Crystal record: FeTi2CSn (P4/mmm)

FeTi2CSn was derived from FeMn2CSn (P4/mmm; itself made from Mn3SnC by substitution) by replacing Mn by Ti.

Structure relaxed by PBE in the program VASP. Relaxed separately: the machine-learned potential MACE-MPA-0.

Computing times, on virtual CPUs of a shared server
Method | k-points | One run
PBE (VASP) | 9×9×9 | 2.5 min on 2 CPUs
MACE-MPA-0 | n/a | under 1 s on 1 CPU
One run is the wall time to compute the 5-atom cell from scratch, at fixed geometry with those k-points, plus any analysis of its bands, orbitals and charges, which differs between methods.

The density of states is a broadened average over interpolated bands, and can be 20% or more from the value at the Fermi level itself. The formation energy's elemental references include diamond-cubic C. Bulk FeTi2CSn was computed with parallel spins. At its relaxed geometry under PBE, the lower of two antiparallel starts ends about 55 meV per magnetic atom lower, so the moment, gap and stability given are not the ground state's.

The crystal is tetragonal (P4/mmm). Its primitive cell in JSON:
{"lattice_angstrom": [[4.2668, 0.0, 0.0], [0.0, 4.2668, 0.0], [0.0, 0.0, 3.8917]], "species": ["C", "Ti", "Ti", "Fe", "Sn"], "fractional": [[0.5, 0.5, 0.5], [0.0, 0.5, 0.5], [0.5, 0.0, 0.5], [0.5, 0.5, 0.0], [0.0, 0.0, 0.0]]}

At 0 K, MACE-MPA-0 finds it unstable, with imaginary vibration at the zone centre (down to 68i cm⁻¹).

Property | Method and value
Formation energy (eV/atom) | PBE gives −0.405, MACE-MPA-0 gives −0.417
Spin moment per atom (μB) | PBE gives 0.40
Volume per atom (Å³) | PBE gives 14.17, MACE-MPA-0 gives 13.64
Bulk modulus (GPa) | MACE-MPA-0 gives 172
Density of states at E_F (states/eV per atom) | PBE gives 1.01

It has no band gap in PBE, and the states at the Fermi level are mainly Ti d and Fe d.